Relaxed structures: SnSb2S2Te2

One point defect at a time was put into a sheet of strained SnSb2S2Te2: Sb vacancy (next to 3 S and 3 Te); S-on-Te antisite (next to 3 Sb). The perfect cell has 28 atoms. Its lattice was held, and the atoms relaxed.

A sheet of SnSb2S2Te2, under -0.5% of biaxial strain in its plane, relaxed in PBEsol (GPAW):
28
Lattice="8.1914 0 0 -4.0957 7.094 0 0 0 23.2874" pbc="T T F"
Te 0 0 6.587
Te 4.096 0 6.587
Te -2.048 3.547 6.587
Te 2.048 3.547 6.587
Sn 0 2.365 8.258
Sn 4.096 2.365 8.258
Sn -2.048 5.912 8.258
Sn 2.048 5.912 8.258
S 2.048 1.182 10.304
S 6.144 1.182 10.304
S 0 4.729 10.304
S 4.096 4.729 10.304
Sb 0 0 11.673
Sb 4.096 0 11.673
Sb -2.048 3.547 11.673
Sb 2.048 3.547 11.673
S 0 2.365 13.29
S 4.096 2.365 13.29
S -2.048 5.912 13.29
S 2.048 5.912 13.29
Sb 2.048 1.182 14.984
Sb 6.144 1.182 14.984
Sb 0 4.729 14.984
Sb 4.096 4.729 14.984
Te 0 0 16.726
Te 4.096 0 16.726
Te -2.048 3.547 16.726
Te 2.048 3.547 16.726

A neutral Sb vacancy (next to 3 S and 3 Te) in a sheet of SnSb2S2Te2, under -0.5% of biaxial strain in its plane, 28-atom cell, spin-polarized, relaxed in PBEsol (GPAW):
27
Lattice="8.1914 0 0 -4.0957 7.094 0 0 0 23.2874" pbc="T T F"
Te -2.048 3.547 6.692
Te 2.048 3.569 6.734
Te 0.019 7.083 6.734
Te 4.076 7.083 6.734
Sn -0.008 2.369 8.393
Sn 4.103 2.369 8.393
Sn -2.048 5.903 8.393
Sn 2.048 5.912 8.411
S 6.144 0.893 10.171
S 0.25 4.874 10.171
S 3.845 4.874 10.171
S 2.048 1.182 10.255
Sb -2.048 3.547 11.743
Sb 2.048 3.583 11.692
Sb 0.031 7.076 11.692
Sb 4.064 7.076 11.692
S -0.19 2.474 13.088
S 4.286 2.474 13.088
S -2.048 5.692 13.088
S 2.048 5.912 13.259
Sb 6.144 1.132 15.109
Sb 0.043 4.754 15.109
Sb 4.052 4.754 15.109
Te 0.199 0.115 16.551
Te 3.897 0.115 16.551
Te 2.048 3.317 16.551
Te -2.048 3.547 16.752

A neutral S-on-Te antisite (next to 3 Sb) in a sheet of SnSb2S2Te2, under -0.5% of biaxial strain in its plane, 28-atom cell, relaxed in PBEsol (GPAW):
28
Lattice="8.1914 0 0 -4.0957 7.094 0 0 0 23.2874" pbc="T T F"
Te 0 0 6.612
Te -2.04 3.551 6.603
Te 2.04 3.551 6.603
Te 0 7.085 6.603
Sn 0 2.366 8.281
Sn 4.096 2.365 8.264
Sn -2.046 5.911 8.281
Sn 2.046 5.911 8.281
S 2.066 1.193 10.309
S 6.125 1.193 10.309
S 0 4.729 10.318
S 4.096 4.708 10.309
Sb 0 0 11.678
Sb 4.096 0.013 11.69
Sb 2.059 3.541 11.69
Sb 6.133 3.541 11.69
S 0 2.342 13.291
S 4.096 2.365 13.331
S -2.067 5.923 13.291
S 2.067 5.923 13.291
Sb 1.993 1.151 14.998
Sb 6.198 1.151 14.998
Sb 0 4.729 15.035
Sb 4.096 4.792 14.998
S 0 0 16.305
Te -2.043 3.55 16.742
Te 2.043 3.55 16.742
Te 0 7.088 16.742
